Relaxed structures: Cd2Sn2AsP3

In Cd2Sn2AsP3, one Cd atom in 8 was replaced by Al, Zn or In. All runs used one cell of 32 atoms, in which the atoms and the lattice relaxed.

Al substituting for Cd in Cd2Sn2AsP3 (C2), 1 in 8, relaxed in r2SCAN:
32
Lattice="5.9409 -5.9495 -0.0084 6.0022 6.0103 0.0163 -0.0226 -5.9555 11.6448" pbc="T T T"
P 4.495 -4.542 1.359
As 1.437 -1.413 1.389
As 7.486 -1.465 1.469
P 4.443 1.528 1.484
Cd 5.932 -3.042 2.922
Sn 9.03 0.037 2.915
Sn 2.986 0.07 2.922
Cd 5.945 2.995 2.951
P 4.464 -1.44 4.321
P 7.532 1.512 4.335
P 7.425 -4.506 4.412
P 10.5 -1.363 4.413
Cd 8.904 -2.873 5.729
Sn 6.006 0.024 5.736
Cd 2.937 -2.907 5.783
Sn 5.971 -5.954 5.914
As 10.417 -4.433 7.221
P 7.446 -1.418 7.234
P 7.414 -7.472 7.367
As 4.448 -4.392 7.378
Sn 5.909 -8.978 8.748
Cd 2.874 -6.006 8.799
Cd 8.937 -5.962 8.799
Sn 6.036 -2.839 8.763
P 4.467 -7.479 10.185
P 7.46 -4.367 10.186
P 1.353 -4.529 10.288
P 4.626 -1.364 10.299
Cd 5.915 -5.871 11.624
Al 11.891 -5.851 11.614
Sn 3.016 -2.975 11.594
Sn 8.982 -2.941 11.597

Al substituting for Cd in Cd2Sn2AsP3 (C2), 1 in 8, relaxed in PBE:
32
Lattice="5.9936 -6.0092 -0.0098 6.0379 6.0532 0.0186 -0.0133 -6.0034 11.7866" pbc="T T T"
P 4.544 -4.586 1.371
As 1.437 -1.431 1.405
As 7.523 -1.481 1.49
P 4.486 1.533 1.503
Cd 5.979 -3.087 2.965
Sn 9.098 0.028 2.953
Sn 3.012 0.064 2.958
Cd 5.981 3.006 2.998
P 4.503 -1.465 4.371
P 7.589 1.522 4.391
P 7.496 -4.548 4.462
P 10.578 -1.397 4.463
Cd 2.962 -2.928 5.849
Cd 8.971 -2.902 5.803
Sn 6.052 0.017 5.811
Sn 6.027 -6.014 5.979
As 10.492 -4.482 7.312
P 7.509 -1.44 7.326
P 7.492 -7.541 7.449
As 4.475 -4.438 7.459
Sn 5.971 -9.053 8.852
Cd 2.902 -6.066 8.912
Cd 9.012 -6.028 8.912
Sn 6.085 -2.878 8.87
P 4.517 -7.537 10.306
P 7.525 -4.42 10.307
P 1.383 -4.561 10.41
P 4.654 -1.388 10.424
Sn 9.057 -2.975 11.735
Cd 5.964 -5.918 11.759
Al 11.986 -5.911 11.752
Sn 3.041 -2.999 11.761

Zn substituting for Cd in Cd2Sn2AsP3 (C2), 1 in 8, relaxed in r2SCAN:
32
Lattice="5.9375 -5.9643 -0.0077 5.9336 5.9605 0.0113 0.0055 -5.9438 11.6606" pbc="T T T"
Sn 2.992 2.963 0.012
P 4.486 -4.544 1.355
As 1.433 -1.422 1.362
As 7.42 -1.49 1.471
P 4.418 1.496 1.473
Cd 5.887 -3.079 2.935
Sn 2.965 0.02 2.907
Sn 8.974 0.015 2.907
Cd 5.923 2.962 2.945
P 4.459 -1.442 4.33
P 7.463 1.45 4.345
P 7.428 -4.531 4.392
P 10.426 -1.426 4.388
Cd 2.937 -2.914 5.78
Cd 8.868 -2.914 5.778
Sn 5.969 -0.01 5.78
Sn 5.969 -5.973 5.869
P 7.404 -7.465 7.324
As 10.395 -4.478 7.269
As 4.447 -4.44 7.331
P 7.387 -1.463 7.277
Sn 5.966 -8.953 8.77
Cd 2.898 -5.989 8.829
Cd 8.908 -6.024 8.826
Sn 5.972 -2.909 8.782
P 4.474 -7.494 10.193
P 7.446 -4.398 10.189
P 1.428 -4.464 10.298
P 4.542 -1.465 10.31
Sn 3.009 -8.947 11.635
Cd 5.904 -5.885 11.608
Zn 11.835 -5.891 11.617

Zn substituting for Cd in Cd2Sn2AsP3 (C2), 1 in 8, relaxed in PBE:
32
Lattice="5.9881 -6.0197 -0.0075 5.9842 6.0159 0.0109 0.0053 -5.9999 11.7863" pbc="T T T"
Sn 3.019 2.991 0.014
P 4.53 -4.584 1.373
As 1.433 -1.438 1.379
As 7.469 -1.503 1.487
P 4.465 1.509 1.488
Sn 2.994 0.019 2.938
Sn 9.05 0.016 2.939
Cd 5.936 -3.114 2.972
Cd 5.971 2.982 2.981
P 7.496 -4.567 4.439
P 4.501 -1.463 4.377
P 10.516 -1.447 4.433
P 7.527 1.469 4.394
Cd 2.96 -2.936 5.838
Cd 8.941 -2.935 5.836
Sn 6.021 -0.01 5.846
Sn 6.023 -6.03 5.929
As 10.469 -4.519 7.349
P 7.476 -7.534 7.401
As 4.472 -4.484 7.408
P 7.458 -1.478 7.357
Sn 6.019 -9.034 8.864
Cd 2.92 -6.052 8.928
Cd 8.981 -6.087 8.925
Sn 6.024 -2.938 8.876
P 4.515 -7.557 10.304
P 7.512 -4.446 10.298
P 1.444 -4.51 10.406
P 4.58 -1.475 10.419
Cd 5.952 -5.934 11.729
Zn 11.933 -5.939 11.738
Sn 3.037 -9.031 11.76

In substituting for Cd in Cd2Sn2AsP3 (C2), 1 in 8, relaxed in r2SCAN:
32
Lattice="5.9876 -6.0108 -0.0275 5.9881 6.0114 0.0304 0.0026 -5.9543 11.7368" pbc="T T T"
Sn 3.018 2.99 0.04
P 4.471 -4.496 1.447
As 1.521 -1.512 1.484
As 7.487 -1.487 1.472
P 4.471 1.507 1.481
Cd 5.962 -3.04 2.993
Sn 9.013 0.017 2.969
Sn 3.024 0.063 2.974
Cd 5.921 2.957 3.026
P 7.494 -4.539 4.415
P 4.505 -1.433 4.394
P 10.508 -1.426 4.418
P 7.516 1.481 4.413
Cd 2.95 -2.919 5.817
Cd 8.939 -2.919 5.817
Sn 6.015 -6.006 5.871
Sn 6.018 0.01 5.852
P 7.467 -7.492 7.335
As 4.493 -4.458 7.34
As 10.482 -4.482 7.314
P 7.465 -1.454 7.329
Sn 5.991 -8.964 8.776
Cd 2.961 -6.035 8.828
Cd 8.936 -6.009 8.834
Sn 6.039 -2.936 8.8
P 4.522 -7.51 10.253
P 1.519 -4.415 10.269
P 7.502 -4.408 10.26
P 4.517 -1.497 10.29
Cd 5.949 -5.898 11.686
In 11.953 -5.919 11.71
Sn 9.015 -2.971 11.695

In substituting for Cd in Cd2Sn2AsP3 (C2), 1 in 8, relaxed in PBE:
32
Lattice="6.0391 -6.0645 -0.0289 6.0389 6.0644 0.031 0.0022 -6.0057 11.8646" pbc="T T T"
Sn 3.045 3.017 0.045
P 4.515 -4.533 1.465
As 1.527 -1.533 1.505
As 7.536 -1.5 1.488
P 4.519 1.519 1.497
Cd 6.013 -3.074 3.029
Sn 9.089 0.017 3.001
Sn 3.054 0.063 3.006
Cd 5.964 2.975 3.066
P 4.547 -1.454 4.441
P 7.562 -4.572 4.463
P 10.598 -1.446 4.465
P 7.58 1.502 4.463
Sn 6.068 -6.059 5.933
Cd 2.972 -2.938 5.876
Cd 9.012 -2.939 5.877
Sn 6.07 0.01 5.917
P 7.54 -7.556 7.412
As 4.519 -4.498 7.417
As 10.559 -4.52 7.393
P 7.536 -1.467 7.409
Sn 6.045 -9.039 8.87
Cd 2.983 -6.095 8.926
Cd 9.009 -6.064 8.933
Sn 6.091 -2.963 8.896
P 4.563 -7.566 10.364
P 1.538 -4.456 10.376
P 7.568 -4.454 10.371
P 4.552 -1.505 10.4
In 12.055 -5.967 11.835
Cd 5.998 -5.943 11.809
Sn 9.095 -2.996 11.818
